Relaxed structures: Ag3Zn3Ge2

Biaxial strain was applied to Ag3Zn3Ge2 in the (001) plane. Positive strain is tensile. Indices refer to the conventional cell of the ordered crystal (Pmm2). The atoms and the rest of the lattice relaxed, so that the only stress is the imposed one.

Ag3Zn3Ge2 (Pmm2), relaxed in r2SCAN+D3(BJ)-ATM:
{"group": "Pmm2", "cell": {"a": 4.588, "b": 5.753, "c": 4.943}, "sites": [["Ag", "1b", 0, 0.5, 0.3395], ["Ag", "2h", 0.5, 0.2448, 0.1479], ["Ge", "1a", 0, 0, 0.3518], ["Ge", "1d", 0.5, 0.5, 0.6696], ["Zn", "1c", 0.5, 0, 0.6656], ["Zn", "2g", 0, 0.2491, 0.8388]]}

Ag3Zn3Ge2 (Pmm2), +0.8% biaxial strain in the (001) plane, relaxed in r2SCAN:
{"group": "Pmm2", "cell": {"a": 4.639, "b": 5.835, "c": 4.912}, "sites": [["Ag", "1b", 0, 0.5, 0.3384], ["Ag", "2h", 0.5, 0.2442, 0.1473], ["Ge", "1a", 0, 0, 0.3539], ["Ge", "1d", 0.5, 0.5, 0.6691], ["Zn", "1c", 0.5, 0, 0.6647], ["Zn", "2g", 0, 0.2511, 0.8396]]}

Ag3Zn3Ge2 (Pmm2), +0.8% biaxial strain in the (001) plane, relaxed in PBE:
{"group": "Pmm2", "cell": {"a": 4.726, "b": 5.955, "c": 4.928}, "sites": [["Ag", "1b", 0, 0.5, 0.3378], ["Ag", "2h", 0.5, 0.2446, 0.1488], ["Ge", "1a", 0, 0, 0.3545], ["Ge", "1d", 0.5, 0.5, 0.6603], ["Zn", "1c", 0.5, 0, 0.668], ["Zn", "2g", 0, 0.2518, 0.8409]]}

Ag3Zn3Ge2 (Pmm2), +1.6% biaxial strain in the (001) plane, relaxed in r2SCAN:
{"group": "Pmm2", "cell": {"a": 4.676, "b": 5.882, "c": 4.855}, "sites": [["Ag", "1b", 0, 0.5, 0.3378], ["Ag", "2h", 0.5, 0.2436, 0.1474], ["Ge", "1a", 0, 0, 0.3552], ["Ge", "1d", 0.5, 0.5, 0.6686], ["Zn", "1c", 0.5, 0, 0.6634], ["Zn", "2g", 0, 0.2535, 0.8402]]}

Ag3Zn3Ge2 (Pmm2), +1.6% biaxial strain in the (001) plane, relaxed in PBE:
{"group": "Pmm2", "cell": {"a": 4.763, "b": 6.002, "c": 4.871}, "sites": [["Ag", "1b", 0, 0.5, 0.3383], ["Ag", "2h", 0.5, 0.2441, 0.1487], ["Ge", "1a", 0, 0, 0.3547], ["Ge", "1d", 0.5, 0.5, 0.6607], ["Zn", "1c", 0.5, 0, 0.6653], ["Zn", "2g", 0, 0.2542, 0.8418]]}

Ag3Zn3Ge2 (Pmm2), +2.4% biaxial strain in the (001) plane, relaxed in r2SCAN:
{"group": "Pmm2", "cell": {"a": 4.713, "b": 5.928, "c": 4.8}, "sites": [["Ag", "1b", 0, 0.5, 0.3378], ["Ag", "2h", 0.5, 0.243, 0.1471], ["Ge", "1a", 0, 0, 0.3562], ["Ge", "1d", 0.5, 0.5, 0.6683], ["Zn", "1c", 0.5, 0, 0.6613], ["Zn", "2g", 0, 0.2561, 0.8411]]}

Ag3Zn3Ge2 (Pmm2), +2.4% biaxial strain in the (001) plane, relaxed in PBE:
{"group": "Pmm2", "cell": {"a": 4.801, "b": 6.049, "c": 4.82}, "sites": [["Ag", "1b", 0, 0.5, 0.3389], ["Ag", "2h", 0.5, 0.2436, 0.1486], ["Ge", "1a", 0, 0, 0.3544], ["Ge", "1d", 0.5, 0.5, 0.6614], ["Zn", "1c", 0.5, 0, 0.663], ["Zn", "2g", 0, 0.2558, 0.8426]]}

Ag3Zn3Ge2 (Pmm2), +2.4% biaxial strain in the (001) plane, relaxed in r2SCAN+D3(BJ)-ATM:
{"group": "Pmm2", "cell": {"a": 4.694, "b": 5.896, "c": 4.781}, "sites": [["Ag", "1b", 0, 0.5, 0.3376], ["Ag", "2h", 0.5, 0.2432, 0.1481], ["Ge", "1a", 0, 0, 0.3549], ["Ge", "1d", 0.5, 0.5, 0.6687], ["Zn", "1c", 0.5, 0, 0.662], ["Zn", "2g", 0, 0.2551, 0.8403]]}

Ag3Zn3Ge2 (Pmm2), +2.4% biaxial strain in the (001) plane, other dimensions held, relaxed in r2SCAN:
{"group": "Pmm2", "cell": {"a": 4.713, "b": 5.928, "c": 4.965}, "sites": [["Ag", "1b", 0, 0.5, 0.3371], ["Ag", "2h", 0.5, 0.2435, 0.1451], ["Ge", "1a", 0, 0, 0.3577], ["Ge", "1d", 0.5, 0.5, 0.6684], ["Zn", "1c", 0.5, 0, 0.6647], ["Zn", "2g", 0, 0.2539, 0.8409]]}

Ag3Zn3Ge2 (Pmm2), +2.4% biaxial strain in the (001) plane, other dimensions held, relaxed in PBE:
{"group": "Pmm2", "cell": {"a": 4.801, "b": 6.049, "c": 4.979}, "sites": [["Ag", "1b", 0, 0.5, 0.3377], ["Ag", "2h", 0.5, 0.2444, 0.1468], ["Ge", "1a", 0, 0, 0.3574], ["Ge", "1d", 0.5, 0.5, 0.6573], ["Zn", "1c", 0.5, 0, 0.6678], ["Zn", "2g", 0, 0.2543, 0.8431]]}
